Relaxed structures: CaPd3Au2

The amount of Pt in CaPd3Au2 was varied, by putting it in place of one Pd atom in cells of 36, 18 and 12 atoms. In each cell the atoms and the lattice relaxed.

CaPd3Au2 (P6/mmm), relaxed in PBEsol:
{"group": "P6/mmm", "cell": {"a": 5.348, "c": 4.477}, "sites": [["Au", "2c", "1/3", "2/3", 0], ["Ca", "1a", 0, 0, 0], ["Pd", "3g", 0, 0.5, 0.5]]}

CaPd3Au2 (P6/mmm), relaxed in r2SCAN+SOC:
{"group": "P6/mmm", "cell": {"a": 5.388, "c": 4.503}, "sites": [["Au", "2c", "1/3", "2/3", 0], ["Ca", "1a", 0, 0, 0], ["Pd", "3g", 0, 0.5, 0.5]]}

CaPd3Au2 (P6/mmm), relaxed in HSE06:
{"group": "P6/mmm", "cell": {"a": 5.412, "c": 4.522}, "sites": [["Au", "2c", "1/3", "2/3", 0], ["Ca", "1a", 0, 0, 0], ["Pd", "3g", 0, 0.5, 0.5]]}

Pt substituting for Pd in CaPd3Au2 (P6/mmm), 5.56% Pt, relaxed in r2SCAN:
{"group": "Cmmm", "cell": {"a": 9.346, "b": 16.186, "c": 9.02}, "sites": [["Au", "8o", 0.1668, 0.5, 0.2492], ["Au", "16r", 0.1662, 0.167, 0.25], ["Ca", "4k", 0, 0, 0.2446], ["Ca", "8n", 0, 0.3341, 0.2571], ["Pd", "2b", 0, 0.5, 0], ["Pd", "4e", 0.25, 0.25, 0], ["Pd", "4f", 0.25, 0.25, 0.5], ["Pd", "4i", 0, 0.1669, 0], ["Pd", "4j", 0, 0.1664, 0.5], ["Pd", "8p", 0.2494, 0.0833, 0], ["Pd", "8q", 0.249, 0.4164, 0.5], ["Pt", "2c", 0, 0.5, 0.5]]}

Pt substituting for Pd in CaPd3Au2 (P6/mmm), 5.56% Pt, relaxed in PBEsol:
{"group": "Cmmm", "cell": {"a": 9.261, "b": 16.044, "c": 8.959}, "sites": [["Au", "8o", 0.1668, 0.5, 0.2508], ["Au", "16r", 0.1662, 0.1669, 0.25], ["Ca", "4k", 0, 0, 0.253], ["Ca", "8n", 0, 0.3338, 0.2453], ["Pd", "2c", 0, 0.5, 0.5], ["Pd", "4e", 0.25, 0.25, 0], ["Pd", "4f", 0.25, 0.25, 0.5], ["Pd", "4i", 0, 0.1664, 0], ["Pd", "4j", 0, 0.167, 0.5], ["Pd", "8p", 0.249, 0.4164, 0], ["Pd", "8q", 0.2494, 0.0833, 0.5], ["Pt", "2b", 0, 0.5, 0]]}

Pt substituting for Pd in CaPd3Au2 (P6/mmm), 5.56% Pt, relaxed in HSE06:
{"group": "Cmmm", "cell": {"a": 9.375, "b": 16.249, "c": 9.038}, "sites": [["Au", "8o", 0.1664, 0.5, 0.2507], ["Au", "16r", 0.1662, 0.167, 0.25], ["Ca", "4k", 0, 0, 0.2582], ["Ca", "8n", 0, 0.334, 0.2424], ["Pd", "2c", 0, 0.5, 0.5], ["Pd", "4e", 0.25, 0.25, 0], ["Pd", "4f", 0.25, 0.25, 0.5], ["Pd", "4i", 0, 0.1663, 0], ["Pd", "4j", 0, 0.1669, 0.5], ["Pd", "8p", 0.2484, 0.4164, 0], ["Pd", "8q", 0.2493, 0.0833, 0.5], ["Pt", "2b", 0, 0.5, 0]]}

Pt substituting for Pd in CaPd3Au2 (P6/mmm), 11.1% Pt, relaxed in r2SCAN:
{"group": "C2/m", "cell": {"a": 10.517, "b": 9.346, "c": 7.036, "beta": 99.09}, "sites": [["Au", "4g", 0, 0.3334, 0], ["Au", "8j", 0.1676, 0.1661, 0.333], ["Ca", "2a", 0, 0, 0], ["Ca", "4i", 0.1785, 0.5, 0.3222], ["Pd", "4e", 0.25, 0.25, 0], ["Pd", "4i", 0.1656, 0.5, 0.8333], ["Pd", "8j", 0.0835, 0.2483, 0.6674], ["Pt", "2c", 0, 0, 0.5]]}

Pt substituting for Pd in CaPd3Au2 (P6/mmm), 11.1% Pt, relaxed in PBEsol:
{"group": "C2/m", "cell": {"a": 10.438, "b": 9.261, "c": 6.98, "beta": 99.17}, "sites": [["Au", "4g", 0, 0.3333, 0], ["Au", "8j", 0.1675, 0.1659, 0.333], ["Ca", "2a", 0, 0, 0], ["Ca", "4i", 0.1734, 0.5, 0.3266], ["Pd", "4e", 0.25, 0.25, 0], ["Pd", "4i", 0.1655, 0.5, 0.8331], ["Pd", "8j", 0.0835, 0.2485, 0.6673], ["Pt", "2c", 0, 0, 0.5]]}

Pt substituting for Pd in CaPd3Au2 (P6/mmm), 11.1% Pt, relaxed in HSE06:
{"group": "C2/m", "cell": {"a": 10.552, "b": 9.368, "c": 7.058, "beta": 99.1}, "sites": [["Au", "4g", 0, 0.3334, 0], ["Au", "8j", 0.1677, 0.1659, 0.3335], ["Ca", "2a", 0, 0, 0], ["Ca", "4i", 0.1858, 0.5, 0.3145], ["Pd", "4e", 0.25, 0.25, 0], ["Pd", "4i", 0.1657, 0.5, 0.8337], ["Pd", "8j", 0.0835, 0.2478, 0.6676], ["Pt", "2c", 0, 0, 0.5]]}

Pt substituting for Pd in CaPd3Au2 (P6/mmm), 16.7% Pt, relaxed in r2SCAN:
{"group": "Cmmm", "cell": {"a": 5.392, "b": 9.346, "c": 9.031}, "sites": [["Au", "8n", 0, 0.334, 0.2509], ["Ca", "4k", 0, 0, 0.2413], ["Pd", "2c", 0, 0.5, 0.5], ["Pd", "4e", 0.25, 0.25, 0], ["Pd", "4f", 0.25, 0.25, 0.5], ["Pt", "2b", 0, 0.5, 0]]}

Pt substituting for Pd in CaPd3Au2 (P6/mmm), 16.7% Pt, relaxed in PBEsol:
{"group": "Cmmm", "cell": {"a": 5.349, "b": 9.264, "c": 8.966}, "sites": [["Au", "8n", 0, 0.3339, 0.2492], ["Ca", "4k", 0, 0, 0.2564], ["Pd", "2b", 0, 0.5, 0], ["Pd", "4e", 0.25, 0.25, 0], ["Pd", "4f", 0.25, 0.25, 0.5], ["Pt", "2c", 0, 0.5, 0.5]]}

Pt substituting for Pd in CaPd3Au2 (P6/mmm), 16.7% Pt, relaxed in r2SCAN+SOC:
{"group": "Cmmm", "cell": {"a": 5.395, "b": 9.334, "c": 9.003}, "sites": [["Au", "8n", 0, 0.3343, 0.2493], ["Ca", "4k", 0, 0, 0.2573], ["Pd", "2b", 0, 0.5, 0], ["Pd", "4e", 0.25, 0.25, 0], ["Pd", "4f", 0.25, 0.25, 0.5], ["Pt", "2c", 0, 0.5, 0.5]]}

Pt substituting for Pd in CaPd3Au2 (P6/mmm), 16.7% Pt, relaxed in HSE06:
{"group": "Cmmm", "cell": {"a": 5.412, "b": 9.366, "c": 9.049}, "sites": [["Au", "8n", 0, 0.3344, 0.2506], ["Ca", "4k", 0, 0, 0.2418], ["Pd", "2c", 0, 0.5, 0.5], ["Pd", "4e", 0.25, 0.25, 0], ["Pd", "4f", 0.25, 0.25, 0.5], ["Pt", "2b", 0, 0.5, 0]]}
